Crystal record: Hf6Ta4AlGaC4 (Cm)

This crystal was derived from Zr3Ta2AlC2 (P3m1; itself made from TiTaAlC by substitution) by replacing Zr by Hf, then replacing 50% of the Al by Ga in an ordered pattern.

Method
The DFT code relaxed the cell in PBEsol, with the DFT code's soft PAW datasets, plane waves to 420 eV, Gaussian smearing of 0.1 eV. A copy was also relaxed with the machine-learned potential MACE-MPA-0.

Computing times, on virtual CPUs of a shared AMD EPYC server
Method | k-points | One run
PBEsol | 10×10×10 | 2.8 min on 8 CPUs
r2SCAN | 10×10×10 | 3.1 min on 8 CPUs
MACE-MPA-0 | n/a | under 1 s on 1 CPU
One run is the wall time to compute the 16-atom cell from scratch, at fixed geometry with those k-points, plus any analysis of its bands, orbitals and charges, which differs between methods.

The formation energy's elemental references include diamond-cubic C. The density of states is a broadened average over interpolated bands, and can be 20% or more from the value at the Fermi level itself. The k-mesh alone can make changes of about 3% in the density of states, so its trend here is hardly resolved.

Structure
Monoclinic, Cm (No. 8), with a = 29.801 Å, b = 3.151 Å, c = 5.457 Å, β = 100.5°
C 2a (0.2562, 0, 0.256), 2a (0.7560, 0, 0.756), 2a (0.9931, 0, 0.993), 2a (0.4931, 0, 0.493)
Ga 2a (0.3718, 0, 0.037)
Al 2a (0.8713, 0, 0.540)
Hf 2a (0.6283, 0, 0.961), 2a (0.1283, 0, 0.462), 2a (0.9501, 0, 0.283), 2a (0.4505, 0, 0.784), 2a (0.0386, 0, 0.705), 2a (0.5386, 0, 0.205)
Ta 2a (0.2147, 0, 0.882), 2a (0.7147, 0, 0.381), 2a (0.7976, 0, 0.130), 2a (0.2973, 0, 0.631)

Properties
Formation energy (eV/atom): PBEsol gives −0.543, MACE-MPA-0 gives −0.527
Volume per atom (Å³): PBEsol gives 15.74, MACE-MPA-0 gives 16.18
Bulk modulus (GPa): MACE-MPA-0 gives 157
Density of states within 0.4 eV of E_F (states/eV per atom): PBEsol gives 0.57

It has no band gap in PBEsol, and the states at the Fermi level are mainly Hf d and Ta d.

Stability
At 0 K, MACE-MPA-0 finds no imaginary vibration in a supercell of 32 atoms.